Hg5S3Se2 (R-3m)

This crystal was modelled from Pb5S3Se2 (R-3m; itself made from PbS by substitution) by replacing Pb by Hg.

Method
The geometry is from PBEsol (VASP, 450 eV cutoff) under symmetry constraints. Values from the machine-learned potential MACE-MPA-0 follow a separate relaxation.

Computing times, on virtual CPUs of a shared server
Method | k-points | One run
PBEsol (VASP) | 8×8×8 | 4.5 min on 2 CPUs
rSCAN (VASP) | 8×8×8 | 4.6 min on 12 CPUs
MACE-MPA-0 | n/a | under 1 s on 1 CPU
One run is the wall time to compute the 10-atom cell from scratch, at fixed geometry with those k-points, plus any analysis of its bands, orbitals and charges, which differs between methods.

A machine-learned potential finds that this structure, once disturbed, distorts and gains at least 101 meV per atom. The density of states is a broadened average over interpolated bands, and can be 20% or more from the value at the Fermi level itself. The formation energy's elemental references include the S8 molecule.

Structure
data_Hg5S3Se2
_symmetry_space_group_name_H-M 'R-3m'
_symmetry_Int_Tables_number 166
_cell_length_a 3.916
_cell_length_b 3.916
_cell_length_c 48.32
_cell_angle_alpha 90
_cell_angle_beta 90
_cell_angle_gamma 120
loop_
_atom_site_label
_atom_site_fract_x
_atom_site_fract_y
_atom_site_fract_z
S1 0 0 0.1019
S2 0 0 0.5
Se1 0 0 0.2986
Hg1 0 0 0.4036
Hg2 0 0 0.1987
Hg3 0 0 0

Stability
At 0 K, MACE-MPA-0 finds it unstable, with imaginary vibration at the zone centre (down to 127i cm⁻¹).

Properties
Formation energy (eV/atom): PBEsol gives −0.074, MACE-MPA-0 gives −0.002
Volume per atom (Å³): PBEsol gives 21.39, MACE-MPA-0 gives 22.95
Density of states at E_F (states/eV per atom): PBEsol gives 0.35

It has no band gap in PBEsol, and the states at the Fermi level are mainly Se p and S p. With 11×11×11 k-points in place of 8×8×8, PBEsol gives a density of states at E_F of 0.44 states/eV per atom. Local-orbital WC in the program SIESTA disagrees on the formation energy, giving −0.231 eV/atom.

Experiment
A sample of this composition has been made, with a cell that fits F-43m (Voronin et al., 2001).